Relaxed structures: RhPt2Zn

One point defect at a time was put into RhPt2Zn: Zn vacancy; Pt vacancy; Zn-on-Pt antisite. The perfect cell has 32 atoms. Its lattice was held, and the atoms relaxed.

A neutral Zn vacancy in RhPt2Zn (Cmmm), 32-atom cell, relaxed in r2SCAN:
{"group": "Fmmm", "cell": {"a": 10.965, "b": 11.032, "c": 15.187}, "sites": [["Pt", "32p", 0.1234, 0.1248, 0.3748], ["Pt", "32p", 0.1255, 0.1246, 0.1242], ["Rh", "8d", 0.25, 0, 0.25], ["Rh", "8e", 0.25, 0.25, 0], ["Rh", "8h", 0, 0.2482, 0.5], ["Rh", "8i", 0, 0, 0.2499], ["Zn", "4a", 0, 0, 0], ["Zn", "8c", 0, 0.25, 0.25], ["Zn", "8f", 0.25, 0.25, 0.25], ["Zn", "8g", 0.2365, 0, 0.5]]}

A neutral Zn vacancy in RhPt2Zn (Cmmm), 32-atom cell, relaxed in PBEsol:
{"group": "Fmmm", "cell": {"a": 10.905, "b": 10.967, "c": 15.124}, "sites": [["Pt", "32p", 0.1234, 0.1247, 0.375], ["Pt", "32p", 0.1255, 0.1247, 0.1243], ["Rh", "8d", 0.25, 0, 0.25], ["Rh", "8e", 0.25, 0.25, 0], ["Rh", "8h", 0, 0.2482, 0.5], ["Rh", "8i", 0, 0, 0.25], ["Zn", "4a", 0, 0, 0], ["Zn", "8c", 0, 0.25, 0.25], ["Zn", "8f", 0.25, 0.25, 0.25], ["Zn", "8g", 0.2375, 0, 0.5]]}

A neutral Pt vacancy in RhPt2Zn (Cmmm), 32-atom cell, relaxed in r2SCAN:
{"group": "C2/m", "cell": {"a": 11.032, "b": 10.965, "c": 9.385, "beta": 125.99}, "sites": [["Pt", "2a", 0, 0, 0], ["Pt", "2b", 0, 0.5, 0], ["Pt", "2c", 0, 0, 0.5], ["Pt", "4e", 0.25, 0.25, 0], ["Pt", "4f", 0.25, 0.25, 0.5], ["Pt", "4g", 0, 0.2493, 0], ["Pt", "4h", 0, 0.2511, 0.5], ["Pt", "4i", 0.2424, 0.5, 0.4952], ["Pt", "4i", 0.248, 0.5, 0.9972], ["Rh", "8j", 0.2455, 0.3778, 0.7441], ["Rh", "8j", 0.2488, 0.3732, 0.2491], ["Zn", "8j", 0.0002, 0.1247, 0.7495], ["Zn", "8j", 0.0008, 0.3774, 0.7431]]}

A neutral Pt vacancy in RhPt2Zn (Cmmm), 32-atom cell, relaxed in PBEsol:
{"group": "C2/m", "cell": {"a": 10.967, "b": 10.905, "c": 9.341, "beta": 125.95}, "sites": [["Pt", "2a", 0, 0, 0], ["Pt", "2b", 0, 0.5, 0], ["Pt", "2c", 0, 0, 0.5], ["Pt", "4e", 0.25, 0.25, 0], ["Pt", "4f", 0.25, 0.25, 0.5], ["Pt", "4g", 0, 0.2494, 0], ["Pt", "4h", 0, 0.251, 0.5], ["Pt", "4i", 0.2441, 0.5, 0.4967], ["Pt", "4i", 0.2484, 0.5, 0.9976], ["Rh", "8j", 0.2462, 0.3774, 0.7448], ["Rh", "8j", 0.2486, 0.3734, 0.249], ["Zn", "8j", 0.0003, 0.125, 0.7496], ["Zn", "8j", 0.0007, 0.3777, 0.743]]}

A neutral Zn-on-Pt antisite in RhPt2Zn (Cmmm), 32-atom cell, relaxed in r2SCAN:
{"group": "C2/m", "cell": {"a": 11.032, "b": 10.965, "c": 9.385, "beta": 125.99}, "sites": [["Pt", "2a", 0, 0, 0], ["Pt", "2b", 0, 0.5, 0], ["Pt", "2c", 0, 0, 0.5], ["Pt", "4e", 0.25, 0.25, 0], ["Pt", "4f", 0.25, 0.25, 0.5], ["Pt", "4g", 0, 0.2489, 0], ["Pt", "4h", 0, 0.2519, 0.5], ["Pt", "4i", 0.2378, 0.5, 0.4898], ["Pt", "4i", 0.2494, 0, 0.9993], ["Rh", "8j", 0.2465, 0.3765, 0.7471], ["Rh", "8j", 0.2496, 0.1268, 0.7503], ["Zn", "2d", 0, 0.5, 0.5], ["Zn", "8j", 0.0015, 0.3728, 0.7546], ["Zn", "8j", 0.0019, 0.1236, 0.2525]]}

A neutral Zn-on-Pt antisite in RhPt2Zn (Cmmm), 32-atom cell, relaxed in PBEsol:
{"group": "C2/m", "cell": {"a": 10.967, "b": 10.905, "c": 9.341, "beta": 125.95}, "sites": [["Pt", "2a", 0, 0, 0], ["Pt", "2b", 0, 0.5, 0], ["Pt", "2c", 0, 0, 0.5], ["Pt", "4e", 0.25, 0.25, 0], ["Pt", "4f", 0.25, 0.25, 0.5], ["Pt", "4g", 0, 0.249, 0], ["Pt", "4h", 0, 0.2516, 0.5], ["Pt", "4i", 0.2393, 0.5, 0.4912], ["Pt", "4i", 0.2494, 0, 0.9994], ["Rh", "8j", 0.2472, 0.3762, 0.7477], ["Rh", "8j", 0.2499, 0.1266, 0.7504], ["Zn", "2d", 0, 0.5, 0.5], ["Zn", "8j", 0.0014, 0.3731, 0.7539], ["Zn", "8j", 0.0018, 0.1237, 0.2523]]}
